Relaxed structures: BaAu2

Films of BaAu2 were cut with (100) or (110) faces. Each has the bulk's composition, and bare surfaces. The in-plane lattice was held at the bulk's, and all atoms relaxed.

The (100) surface of BaAu2 (I41/amd), 8.9 Å film, relaxed in r2SCAN:
24
Lattice="17.2527 0 0 0 4.4989 0 0 0 19.658" pbc="T T F"
Au 2.932 0 6.509
Au 10.008 2.249 6.509
Au 5.668 0 6.597
Ba 12.628 0 6.624
Ba 0.312 2.249 6.624
Au 7.271 2.249 6.597
Au 15.864 0 8.454
Au 14.328 2.249 8.454
Ba 8.532 0 8.64
Ba 4.407 2.249 8.64
Au 1.313 0 8.785
Au 11.626 2.249 8.785
Au 3 0 10.873
Au 9.94 2.249 10.873
Ba 13.034 0 11.018
Ba 17.158 2.249 11.018
Au 5.702 0 11.205
Au 7.238 2.249 11.205
Ba 8.938 0 13.034
Ba 4.002 2.249 13.034
Au 1.382 0 13.149
Au 15.898 0 13.061
Au 11.558 2.249 13.149
Au 14.295 2.249 13.061

The (100) surface of BaAu2 (I41/amd), 8.9 Å film, relaxed in PBEsol:
24
Lattice="17.0414 0 0 0 4.4387 0 0 0 19.658" pbc="T T F"
Au 2.911 0 6.565
Au 5.606 0 6.617
Au 7.176 2.219 6.617
Au 9.87 2.219 6.565
Ba 12.466 0 6.677
Ba 0.315 2.219 6.677
Au 15.672 0 8.473
Au 14.15 2.219 8.473
Ba 8.425 0 8.66
Ba 4.356 2.219 8.66
Au 1.301 0 8.791
Au 11.48 2.219 8.791
Au 2.96 0 10.867
Au 9.821 2.219 10.867
Ba 12.877 0 10.998
Ba 16.946 2.219 10.998
Au 5.63 0 11.185
Au 7.151 2.219 11.185
Ba 8.836 0 12.981
Au 15.696 0 13.041
Ba 3.945 2.219 12.981
Au 14.126 2.219 13.041
Au 1.35 0 13.094
Au 11.431 2.219 13.094

The (110) surface of BaAu2 (I41/amd), 9.4 Å film, relaxed in r2SCAN:
18
Lattice="6.3625 0 0 -3.1812 8.6263 0 0 0 20.8466" pbc="T T F"
Ba -1.591 4.313 6.61
Au 1.318 2.932 6.719
Au 1.863 5.695 6.719
Ba 0 0 8.038
Au 3.196 1.368 8.003
Au -0.015 7.258 8.003
Au 4.792 2.947 9.61
Au -1.611 5.679 9.61
Ba 1.591 4.313 9.71
Ba 3.181 0 11.137
Au -0.021 1.366 11.236
Au 3.202 7.26 11.236
Au 1.576 2.945 12.844
Ba -1.591 4.313 12.808
Au 1.606 5.681 12.844
Au 3.454 1.382 14.127
Au -0.272 7.245 14.127
Ba 0 0 14.237

The (110) surface of BaAu2 (I41/amd), 9.4 Å film, relaxed in PBEsol:
18
Lattice="6.2773 0 0 -3.1386 8.5207 0 0 0 20.8466" pbc="T T F"
Ba -1.569 4.26 6.649
Au 1.307 2.907 6.789
Au 1.832 5.614 6.789
Au 3.152 1.349 8.031
Au -0.013 7.172 8.031
Ba 0 0 8.085
Au 4.741 2.91 9.602
Au -1.603 5.611 9.602
Ba 1.569 4.26 9.726
Ba 3.139 0 11.121
Au -0.033 1.351 11.244
Au 3.172 7.17 11.244
Au 1.556 2.912 12.816
Ba -1.569 4.26 12.762
Au 1.582 5.609 12.816
Au 3.401 1.354 14.057
Au -0.263 7.167 14.057
Ba 0 0 14.197
